Relaxed structures: Sn3Br2I4

One point defect at a time was put into Sn3Br2I4: I vacancy (site 2 of 2); Li interstitial. The perfect cell has 36 atoms. Its lattice was held, and the atoms relaxed.

A neutral I vacancy (site 2 of 2) in Sn3Br2I4 (P-3m1), 36-atom cell, spin-polarized, relaxed in r2SCAN+rVV10:
{"group": "P3m1", "cell": {"a": 8.857, "c": 20.378}, "sites": [["Br", "1b", "1/3", "2/3", 0.2486], ["Br", "1b", "1/3", "2/3", 0.7341], ["Br", "3d", 0.3117, 0.1559, 0.7547], ["Br", "3d", 0.3366, 0.1683, 0.2495], ["I", "1a", 0, 0, 0.0923], ["I", "1c", "2/3", "1/3", 0.4182], ["I", "1c", "2/3", "1/3", 0.9062], ["I", "3d", 0.1648, 0.3296, 0.4206], ["I", "3d", 0.1684, 0.3367, 0.9079], ["I", "3d", 0.5012, 0.0024, 0.0929], ["I", "3d", 0.5083, 0.0167, 0.5841], ["Sn", "1a", 0, 0, 0.3273], ["Sn", "1b", "1/3", "2/3", 0.0011], ["Sn", "1c", "2/3", "1/3", 0.6753], ["Sn", "3d", 0.149, 0.2981, 0.67], ["Sn", "3d", 0.3338, 0.1669, 0.9997], ["Sn", "3d", 0.5002, 0.0004, 0.3263]]}

A neutral I vacancy (site 2 of 2) in Sn3Br2I4 (P-3m1), 36-atom cell, spin-polarized, relaxed in rVV10:
{"group": "P3m1", "cell": {"a": 8.97, "c": 20.234}, "sites": [["Br", "1b", "1/3", "2/3", 0.2464], ["Br", "1b", "1/3", "2/3", 0.7372], ["Br", "3d", 0.3226, 0.1613, 0.756], ["Br", "3d", 0.3352, 0.1676, 0.247], ["I", "1a", 0, 0, 0.0949], ["I", "1c", "2/3", "1/3", 0.4207], ["I", "1c", "2/3", "1/3", 0.9039], ["I", "3d", 0.165, 0.3301, 0.4231], ["I", "3d", 0.1684, 0.3369, 0.9049], ["I", "3d", 0.5012, 0.0023, 0.0954], ["I", "3d", 0.5049, 0.0099, 0.5808], ["Sn", "1a", 0, 0, 0.3265], ["Sn", "1b", "1/3", "2/3", 0.0011], ["Sn", "1c", "2/3", "1/3", 0.6768], ["Sn", "3d", 0, 0.5, 0.3264], ["Sn", "3d", 0.1545, 0.3091, 0.6709], ["Sn", "3d", 0.3335, 0.1668, 0.9995]]}

A neutral Li interstitial in Sn3Br2I4 (P-3m1), 36-atom cell, spin-polarized, relaxed in r2SCAN+rVV10:
37
Lattice="8.8567 0 0 -4.4284 7.6702 0 0 0 20.3784" pbc="T T T"
Sn -2.144 3.794 0.023
Sn 2.264 3.794 0.023
Sn -4.369 7.651 0.019
I 0.06 2.521 1.937
I 4.488 2.55 1.909
I -2.178 6.346 1.9
I 2.297 6.346 1.9
Li 4.488 5.072 3.651
Br 2.453 3.929 5.04
Br 6.523 3.929 5.04
Br 4.488 7.406 5.042
Br 0.06 7.624 5.121
Sn 0.06 2.527 6.688
Sn 4.488 2.497 6.736
Sn -2.141 6.358 6.728
Sn 2.261 6.358 6.728
I 2.174 1.323 8.54
I 6.803 1.323 8.54
I 0.06 4.938 8.549
I 4.488 5.07 8.583
I 0.06 2.517 11.938
I 4.488 2.493 11.915
I -2.132 6.373 11.912
I 2.252 6.373 11.912
Sn 2.278 1.24 13.809
Sn 6.698 1.24 13.809
Sn 0.06 5.084 13.806
Sn 4.488 5.078 13.793
Br -2.179 3.819 15.382
Br 2.299 3.819 15.382
Br -4.369 7.602 15.383
Br 0.06 7.63 15.387
I 2.29 1.235 18.5
I 6.686 1.235 18.5
I 0.06 5.098 18.505
I 4.488 5.077 18.558
Sn 0.06 7.638 20.231

A neutral Li interstitial in Sn3Br2I4 (P-3m1), 36-atom cell, spin-polarized, relaxed in rVV10:
37
Lattice="8.9695 0 0 -4.4848 7.7678 0 0 0 20.234" pbc="T T T"
Sn -2.166 3.841 0.011
Sn 2.287 3.841 0.011
Sn -4.424 7.753 0.011
I 4.545 2.559 1.93
I -2.185 6.438 1.93
I 2.306 6.438 1.93
I 0.061 2.556 1.973
Li 4.545 5.145 3.632
Br 2.47 3.943 4.975
Br 6.62 3.943 4.975
Br 4.545 7.541 4.975
Br 0.061 7.732 5.058
Sn 0.061 2.555 6.576
Sn 4.545 2.526 6.713
Sn -2.159 6.451 6.714
Sn 2.28 6.451 6.714
I 2.192 1.321 8.535
I 6.899 1.321 8.535
I 0.061 5.019 8.535
I 4.545 5.142 8.592
I 4.545 2.526 11.773
I 0.061 2.554 11.807
I -2.159 6.45 11.773
I 2.28 6.45 11.773
Sn 2.306 1.257 13.713
Sn 6.784 1.257 13.713
Sn 0.061 5.147 13.713
Sn 4.545 5.142 13.676
Br -2.204 3.861 15.312
Br 2.325 3.861 15.312
Br -4.424 7.706 15.312
Br 0.061 7.733 15.324
I 2.305 1.26 18.314
I 6.786 1.26 18.314
I 0.061 5.147 18.314
I 4.545 5.146 18.368
Sn 0.061 7.734 20.089
